Crystal record: Ti6N2O (P-31m)

The starting structure is a calculated one from the Alexandria database (agm005584857).

How was it computed?
The geometry is from r2SCAN (our DFT code, 500 eV cutoff) under symmetry constraints. Single-point runs followed with the hybrid HSE06 (our DFT code). Values from PBEsol (our DFT code) and the machine-learned potential SevenNet-0 follow a separate relaxation.

Computing times, on virtual CPUs of a shared AMD EPYC server
Method | k-points | One run
r2SCAN (our DFT code) | 7×7×7 | 33 s on 1 CPU
PBEsol (our DFT code) | 7×7×7 | 19 s on 1 CPU
r2SCAN+rVV10 (VASP) | 7×7×7 | not given
rMS-RPBEl (VASP) | 7×7×7 | not given
HSE06 (our DFT code) | 7×7×7 | 46 s on 6 CPUs
SevenNet-0 | n/a | under 1 s on 1 CPU
PBEsol+DMFT (w2dynamics) | 10×10×10 | not given
One run is the wall time to compute the 9-atom cell from scratch, at fixed geometry with those k-points, plus any analysis of its bands, orbitals and charges, which differs between methods. DMFT's k-points and times are for primitive cells, which can have fewer atoms, and one run covers its bands and all the iterations of its loop.

HSE06 tends to make a metal's bands too wide and its moments too large, so a GGA is often nearer to measurement. The density of states is a broadened average over interpolated bands, and can be 20% or more from the value at the Fermi level itself.

What does the calculation predict?
Property | r2SCAN | HSE06 | PBEsol | SevenNet-0
Formation energy (eV/atom) | −1.630 | n/a | −1.590 | −1.488
Volume per atom (Å³) | 12.25 | n/a | 12.02 | 12.25
Bulk modulus (GPa) | n/a | n/a | n/a | 144
Density of states at E_F (states/eV per atom) | 0.75 | 0.42 | 0.92 | n/a
Highest phonon at Γ (cm⁻¹) | n/a | n/a | 589 | 411

It has no band gap in r2SCAN, and the states at the Fermi level are mainly Ti d. It has none in HSE06 either. Dynamical mean-field theory (PBEsol+DMFT in w2dynamics; U = 4.6 eV and J = 0.57 eV on Ti d; a static U of 6 eV on N p and 8 eV on O p) describes the paramagnet at 600 K. Such results depend on U and J, and some true Mott insulators stay metals. The paramagnet is a Fermi liquid. It has a mass enhancement of 1.2 and no large unscreened d moment.

What is known of its stability?
At 0 K, PBEsol finds almost no stiffness against one strain.

Where are the atoms?
The crystal is trigonal, P-31m (No. 162), with a = 5.168 Å, c = 4.767 Å. Its sites are N 2c (1/3, 2/3, 0); O 1a (0, 0, 0); Ti 6k (0, 0.3373, 0.253).